Relaxed structures: TiSnSSe3

In a sheet of TiSnSSe3, every Ti atom was replaced by Zr or Hf. Each began in the structure of TiSnSSe3, and the atoms and the in-plane lattice relaxed within its symmetry.

A sheet of TiSnSSe3, relaxed in LDA (SIESTA):
6
Lattice="3.5595 0 0 0 6.468 0 0 0 16.1623" pbc="T T F"
Se 0 4.584 6.485
Se 1.78 0.905 6.583
Sn 1.78 3.188 7.94
Ti 0 6.425 8.317
S 1.78 5.436 9.505
Se 0 2.1 9.654

A sheet of ZrSnSSe3, relaxed in r2SCAN (VASP):
6
Lattice="3.7685 0 0 0 6.6972 0 0 0 16.2494" pbc="T T F"
Se 1.884 0.996 6.59
Se 0 4.514 6.581
Sn 1.884 3.245 7.981
Zr 0 6.681 8.346
S 1.884 5.642 9.615
Se 0 2.362 9.693

A sheet of ZrSnSSe3, relaxed in LDA (SIESTA):
6
Lattice="3.688 0 0 0 6.6261 0 0 0 16.2494" pbc="T T F"
Se 0 4.574 6.534
Se 1.844 0.949 6.583
Sn 1.844 3.227 7.949
Zr 0 6.597 8.396
S 1.844 5.533 9.641
Se 0 2.311 9.702

A sheet of HfSnSSe3, relaxed in LDA (SIESTA):
6
Lattice="3.6596 0 0 0 6.6038 0 0 0 16.243" pbc="T T F"
Se 0 4.561 6.537
Se 1.83 0.96 6.585
Sn 1.83 3.229 7.985
Hf 0 6.571 8.351
S 1.83 5.539 9.615
Se 0 2.253 9.713

A sheet of HfSnSSe3, held on the lattice of TiSnSSe3, relaxed in r2SCAN (VASP):
6
Lattice="3.6475 0 0 0 6.5073 0 0 0 16.1623" pbc="T T F"
Se 1.824 1 6.511
Se 0 4.391 6.489
Sn 1.824 3.215 8.016
Hf 0 6.492 8.212
S 1.824 5.457 9.556
Se 0 2.221 9.701

A sheet of HfSnSSe3, held on the lattice of TiSnSSe3, relaxed in PBEsol (VASP):
6
Lattice="3.5586 0 0 0 6.479 0 0 0 16.1623" pbc="T T F"
Se 1.779 0.968 6.498
Se 0 4.464 6.451
Sn 1.779 3.191 7.967
Hf 0 6.458 8.269
S 1.779 5.394 9.594
Se 0 2.202 9.705

A sheet of HfSnSSe3, held on the lattice of TiSnSSe3, relaxed in LDA (SIESTA):
6
Lattice="3.5593 0 0 0 6.4666 0 0 0 16.1623" pbc="T T F"
Se 0 4.476 6.441
Se 1.78 0.953 6.502
Sn 1.78 3.184 7.955
Hf 0 6.439 8.285
S 1.78 5.391 9.593
Se 0 2.191 9.708
